Er4Mn13B4 (Cmmm)

The starting structure is that of Gd4Ni13C4 (Cmmm), with Gd replaced by Er, Ni replaced by Mn, and C replaced by B.

VASP relaxed the atoms and the lattice in PBE, with PBE PAW potentials (B, Mn_pv, Er_3), a 520 eV cutoff, Gaussian smearing of 0.1 eV and 3×3×7 k-points along the computed cell's own vectors. The spins are collinear and spin–orbit coupling is left out, so no moment has an orbital part. An atom's moment is the part within a sphere round it, so the atoms' moments needn't add up to the cell's. In a test, such moments on V to Ni lay typically 0.2 to 0.4 μB from measured ordered moments. In a test, a search of spin orders like the one below ended with antiparallel spins for three in four known antiferromagnets, and with parallel ones for seven in eight ferromagnets.

Computing times, on virtual CPUs of a shared Intel Xeon server
Method | k-points | Work | Runs | Total CPU time
PBE (VASP) | 3×3×7 | 1 cell of 21 atoms, relaxed | 6 | 27 h
A total includes any relaxation, mostly from another method's geometry, and further runs for band edges, spin states, other properties or references, whose cells and meshes can differ.

A machine-learned potential finds that the relaxed structure, once disturbed, distorts and gains about 120 meV per atom or more. The 4f electrons of Er are frozen in the core, as in Er³⁺, so no computed moment includes theirs. By Hund's rules the free ion has 9 μB, from spin and orbit together, and a crystal's field can lower that. The PBE formation energy is against the pure elements, each relaxed by the same method, and has no fitted corrections. In a test on known compounds, such values lay typically 0.05 eV per atom from measured enthalpies, and over 0.18 in one case of ten.

Net spin moment of the 21-atom cell, without the 4f electrons of Er: PBE gives 21.76 μB
Formation energy: PBE gives 0.096 eV/atom
Volume: PBE gives 14.85 Å³ per atom

In PBE the state given has antiparallel spins that don't cancel, and no gap or one of under 0.1 eV. Its spins started with sizes of 4 μB on Mn. The crystal was first relaxed from a start with parallel spins, and two other patterns of signs were then tried at that geometry. The first state is the one given. The nearest other had antiparallel spins that don't cancel, with a net moment of 14.73 μB for this cell, and lay 17 meV per atom of Mn above it. An order that wasn't tried may lie lower. The relaxation kept the symmetry of the atoms and their starting spins. Any distortions of under 0.02 Å were then averaged out.

As the formation energy is positive, the crystal is unstable against its elements in this method.

The crystal is orthorhombic, Cmmm (No. 65), with a = 12.398 Å, b = 12.892 Å, c = 3.901 Å. These and the sites are of the conventional cell, and the computed one has 21 atoms.

Element | Site | Position | Spin moment in PBE, without the 4f electrons of Er (μB)
B | 4e | 1/4, 1/4, 0 | −0.18
B | 4i | 0, 0.4376, 0 | −0.04
Mn | 2a | 0, 0, 0 | 1.70
Mn | 8p | 0.1101, 0.3213, 0 | 2.35
Mn | 4f | 1/4, 1/4, 1/2 | 2.46
Mn | 8p | 0.1810, 0.1059, 0 | 2.82
Mn | 4h | 0.1139, 0, 1/2 | −2.48
Er | 4j | 0, 0.2004, 1/2 | −0.15
Er | 4h | 0.3587, 0, 1/2 | −0.24